Relaxed structures: Zr5Zn

Shear strain was applied to Zr5Zn between [1-100] and [11-20]. The strain is the decrease of the right angle between them, in hundredths of a radian. Indices refer to the conventional cell of the ordered crystal (P-62m). On the hexagonal axes of the simpler crystal in which Zn and Zr aren't told apart, [11-20] is of the type <10-10> and [1-100] is of the type <11-20>. Only the atoms relaxed in the strained cells.

Zr5Zn (P-62m), relaxed in r2SCAN:
{"group": "P-62m", "cell": {"a": 5.45, "c": 5.095}, "sites": [["Zn", "1a", 0, 0, 0], ["Zr", "2c", "1/3", "2/3", 0], ["Zr", "3g", 0, 0.3163, 0.5]]}

Zr5Zn (P-62m), relaxed in HISS:
{"group": "P-62m", "cell": {"a": 5.514, "c": 5.058}, "sites": [["Zn", "1a", 0, 0, 0], ["Zr", "2c", "1/3", "2/3", 0], ["Zr", "3g", 0, 0.3162, 0.5]]}

Zr5Zn (P-62m), +0.75% shear strain between [1-100] and [11-20], relaxed in r2SCAN:
{"group": "Pm", "cell": {"a": 5.432, "b": 5.096, "c": 5.45, "beta": 119.68}, "sites": [["Zn", "1a", 0.9994, 0, 0.9997], ["Zr", "1a", 0.3321, 0, 0.6665], ["Zr", "1a", 0.6655, 0, 0.3323], ["Zr", "1b", 0.0011, 0.5, 0.3169], ["Zr", "1b", 0.3172, 0.5, 0.0006], ["Zr", "1b", 0.6846, 0.5, 0.6841]]}

Zr5Zn (P-62m), +0.75% shear strain between [1-100] and [11-20], relaxed in PBEsol:
{"group": "Pm", "cell": {"a": 5.335, "b": 5.065, "c": 5.352, "beta": 119.68}, "sites": [["Zn", "1a", 0.9992, 0, 0.9996], ["Zr", "1a", 0.3322, 0, 0.6663], ["Zr", "1a", 0.6656, 0, 0.3325], ["Zr", "1b", 0.0011, 0.5, 0.319], ["Zr", "1b", 0.3193, 0.5, 0.0006], ["Zr", "1b", 0.6826, 0.5, 0.6821]]}

Zr5Zn (P-62m), +0.75% shear strain between [1-100] and [11-20], relaxed in HSE06:
{"group": "Pm", "cell": {"a": 5.459, "b": 5.081, "c": 5.476, "beta": 119.68}, "sites": [["Zn", "1a", 0.9994, 0, 0.9997], ["Zr", "1a", 0.3321, 0, 0.6666], ["Zr", "1a", 0.6655, 0, 0.3322], ["Zr", "1b", 0.0011, 0.5, 0.3182], ["Zr", "1b", 0.3186, 0.5, 0.0005], ["Zr", "1b", 0.6833, 0.5, 0.6827]]}

Zr5Zn (P-62m), +0.75% shear strain between [1-100] and [11-20], relaxed in HISS:
{"group": "Pm", "cell": {"a": 5.496, "b": 5.06, "c": 5.514, "beta": 119.68}, "sites": [["Zn", "1a", 0.9994, 0, 0.9997], ["Zr", "1a", 0.332, 0, 0.6666], ["Zr", "1a", 0.6653, 0, 0.332], ["Zr", "1b", 0.0012, 0.5, 0.3168], ["Zr", "1b", 0.3173, 0.5, 0.0006], ["Zr", "1b", 0.6848, 0.5, 0.6842]]}

Zr5Zn (P-62m), +1.5% shear strain between [1-100] and [11-20], relaxed in r2SCAN:
{"group": "Pm", "cell": {"a": 5.414, "b": 5.096, "c": 5.45, "beta": 119.35}, "sites": [["Zn", "1a", 0.9988, 0, 0.9995], ["Zr", "1a", 0.331, 0, 0.6664], ["Zr", "1a", 0.6642, 0, 0.3312], ["Zr", "1b", 0.0023, 0.5, 0.3174], ["Zr", "1b", 0.3182, 0.5, 0.0011], ["Zr", "1b", 0.6856, 0.5, 0.6844]]}

Zr5Zn (P-62m), +1.5% shear strain between [1-100] and [11-20], relaxed in PBEsol:
{"group": "Pm", "cell": {"a": 5.317, "b": 5.065, "c": 5.352, "beta": 119.35}, "sites": [["Zn", "1a", 0.9985, 0, 0.9993], ["Zr", "1a", 0.3309, 0, 0.6661], ["Zr", "1a", 0.6643, 0, 0.3315], ["Zr", "1b", 0.0023, 0.5, 0.3195], ["Zr", "1b", 0.3204, 0.5, 0.0011], ["Zr", "1b", 0.6837, 0.5, 0.6825]]}

Zr5Zn (P-62m), +1.5% shear strain between [1-100] and [11-20], relaxed in HSE06:
{"group": "Pm", "cell": {"a": 5.441, "b": 5.081, "c": 5.477, "beta": 119.35}, "sites": [["Zn", "1a", 0.9989, 0, 0.9995], ["Zr", "1a", 0.331, 0, 0.6666], ["Zr", "1a", 0.6642, 0, 0.3311], ["Zr", "1b", 0.0021, 0.5, 0.3187], ["Zr", "1b", 0.3196, 0.5, 0.001], ["Zr", "1b", 0.6842, 0.5, 0.6831]]}

Zr5Zn (P-62m), +1.5% shear strain between [1-100] and [11-20], relaxed in HISS:
{"group": "Pm", "cell": {"a": 5.478, "b": 5.06, "c": 5.514, "beta": 119.35}, "sites": [["Zn", "1a", 0.9987, 0, 0.9995], ["Zr", "1a", 0.3305, 0, 0.6667], ["Zr", "1a", 0.6638, 0, 0.3306], ["Zr", "1b", 0.0026, 0.5, 0.3174], ["Zr", "1b", 0.3185, 0.5, 0.0012], ["Zr", "1b", 0.6859, 0.5, 0.6846]]}

Zr5Zn (P-62m), +2.25% shear strain between [1-100] and [11-20], relaxed in r2SCAN:
{"group": "Pm", "cell": {"a": 5.397, "b": 5.096, "c": 5.45, "beta": 119.03}, "sites": [["Zn", "1a", 0.9982, 0, 0.9992], ["Zr", "1a", 0.3298, 0, 0.6664], ["Zr", "1a", 0.663, 0, 0.3302], ["Zr", "1b", 0.0034, 0.5, 0.3179], ["Zr", "1b", 0.3192, 0.5, 0.0016], ["Zr", "1b", 0.6865, 0.5, 0.6848]]}

Zr5Zn (P-62m), +2.25% shear strain between [1-100] and [11-20], relaxed in PBEsol:
{"group": "Pm", "cell": {"a": 5.3, "b": 5.065, "c": 5.352, "beta": 119.03}, "sites": [["Zn", "1a", 0.9978, 0, 0.9991], ["Zr", "1a", 0.3298, 0, 0.666], ["Zr", "1a", 0.6629, 0, 0.3306], ["Zr", "1b", 0.0034, 0.5, 0.3199], ["Zr", "1b", 0.3215, 0.5, 0.0016], ["Zr", "1b", 0.6847, 0.5, 0.6828]]}

Zr5Zn (P-62m), +2.25% shear strain between [1-100] and [11-20], relaxed in HSE06:
{"group": "Pm", "cell": {"a": 5.423, "b": 5.081, "c": 5.477, "beta": 119.03}, "sites": [["Zn", "1a", 0.9983, 0, 0.9993], ["Zr", "1a", 0.3298, 0, 0.6666], ["Zr", "1a", 0.663, 0, 0.33], ["Zr", "1b", 0.0032, 0.5, 0.3191], ["Zr", "1b", 0.3205, 0.5, 0.0015], ["Zr", "1b", 0.6851, 0.5, 0.6834]]}

Zr5Zn (P-62m), +2.25% shear strain between [1-100] and [11-20], relaxed in HISS:
{"group": "Pm", "cell": {"a": 5.461, "b": 5.06, "c": 5.515, "beta": 119.03}, "sites": [["Zn", "1a", 0.9984, 0, 0.9994], ["Zr", "1a", 0.3295, 0, 0.6669], ["Zr", "1a", 0.6627, 0, 0.3296], ["Zr", "1b", 0.0034, 0.5, 0.3178], ["Zr", "1b", 0.3193, 0.5, 0.0016], ["Zr", "1b", 0.6867, 0.5, 0.6848]]}
